C42H24N16Se2 (P-1)

This crystal was modelled from C42H24N16O2 (P-1) by replacing O by Se.

Our DFT code relaxed the cell in r2SCAN+D3(BJ), with our DFT code's soft PAW datasets, plane waves to 500 eV, Gaussian smearing of 0.1 eV. A copy was also relaxed with rVV10 (our DFT code).

Computing times, on virtual CPUs of a shared AMD EPYC server
Method | k-points | One run
r2SCAN+D3(BJ) (our DFT code) | 5×3×3 | 2 min on 4 CPUs
rVV10 (our DFT code) | 5×3×3 | 95 s on 4 CPUs
r2SCAN+rVV10 (our DFT code) | 5×3×3 | 72 s on 6 CPUs
HSE06+D3(BJ) (our DFT code) | 5×3×3 | 5.8 min on 16 CPUs
One run is the wall time to compute the 84-atom cell from scratch, at fixed geometry with those k-points, plus any analysis of its bands, orbitals and charges, which differs between methods.

An atom moved by 1.0 Å as the cell relaxed, so its bonds may not be those that it was built with. The last r2SCAN+D3(BJ) run on this cell left a force of 0.06 eV/Å, so it isn't at rest in the electronic state that this run found. The formation energy's elemental references include diamond-cubic C. The density of states is a broadened average over interpolated bands, and can be 20% or more from the value at the Fermi level itself.

Property | r2SCAN+D3(BJ) | rVV10
Formation energy (eV/atom) | 0.138 | 0.091
Volume per atom (Å³) | 11.30 | 11.36
Bulk modulus (GPa) | 13 | 14
Density of states within 0.4 eV of E_F (states/eV per atom) | 0.07 | 0.07

It has no band gap in r2SCAN+D3(BJ), and the states at the Fermi level are mainly C p and N p. Local-orbital LDA in the program SIESTA disagrees on the volume per atom, giving 10.17 Å³.

At 0 K, rVV10 finds no imaginary vibration at the zone centre. In r2SCAN+D3(BJ) it is unstable against its elements.

The crystal is triclinic (P-1). Its primitive cell in extended XYZ format, in Å:
84
Lattice="6.8825 0.0606 -0.1516 0.0832 11.8913 0.4862 -1.5946 -0.0585 11.6308" pbc="T T T"
H 5.797 3.855 6.177
H -0.426 8.039 5.789
H 1.283 0.771 4.908
H 4.088 11.122 7.058
H 1.203 3.261 5.238
H 4.168 8.633 6.727
H 4.458 1.775 6.619
H 0.913 10.119 5.347
H 3.403 9.455 10.07
H 1.968 2.439 1.895
H -0.473 9.156 11.968
H 5.844 2.738 -0.003
H 5.832 10.763 0.352
H -0.461 1.13 11.613
H 1.946 10.48 2.235
H 3.426 1.413 9.73
H 3.362 5.292 9.899
H 2.009 6.601 2.067
H 1.117 5.237 0.262
H 4.254 6.657 11.703
H 3.444 4.913 6.967
H 1.927 6.98 4.998
H 4.972 6.158 7.767
H 0.399 5.735 4.198
C 0.426 2.564 5.511
C 4.946 9.33 6.454
C 5.432 1.762 6.159
C -0.061 10.131 5.806
C -0.678 0.676 5.833
C 6.049 11.218 6.132
C 1.655 8.279 8.6
C 3.717 3.615 3.365
C -0.42 7.977 9.722
C 5.791 3.916 2.243
C 0.891 8.49 9.759
C 4.481 3.403 2.207
C 5.669 0.045 2.15
C -0.297 11.849 9.815
C 3.579 11.777 3.635
C 1.792 0.116 8.33
C 4.428 11.462 2.558
C 0.943 0.432 9.407
C 1.393 9.211 10.863
C 3.979 2.682 1.102
C 2.742 9.666 10.901
C 2.629 2.227 1.065
C 0.551 9.503 11.972
C 4.82 2.39 -0.007
C 3.958 10.724 1.449
C 1.414 1.17 10.517
C 4.805 10.423 0.344
C 0.566 1.471 11.621
C 2.607 10.27 1.405
C 2.764 1.623 10.56
C 1.644 3.853 8.653
C 3.728 8.041 3.312
C -0.493 3.904 9.673
C 5.865 7.989 2.292
C 0.847 4.333 9.707
C 4.524 7.56 2.258
C 1.365 5.134 10.745
C 4.006 6.759 1.22
C 2.724 5.568 10.729
C 2.647 6.326 1.236
C 2.145 5.572 0.22
C 3.226 6.322 11.745
N -0.735 2.849 6.097
N 6.106 9.045 5.868
N 0.481 1.25 5.345
N 4.89 10.644 6.621
N 2.256 8.126 7.62
N 3.115 3.768 4.345
N 5.392 7.59 9.513
N -0.021 4.303 2.452
N -0.129 0.391 2.365
N 5.5 11.502 9.6
N 2.789 0.148 4.029
N 2.583 11.745 7.936
N 2.276 3.417 7.782
N 3.095 8.477 4.183
N 5.294 3.584 9.456
N 0.077 8.309 2.51
Se 4.539 5.732 6.428
Se 0.832 6.161 5.537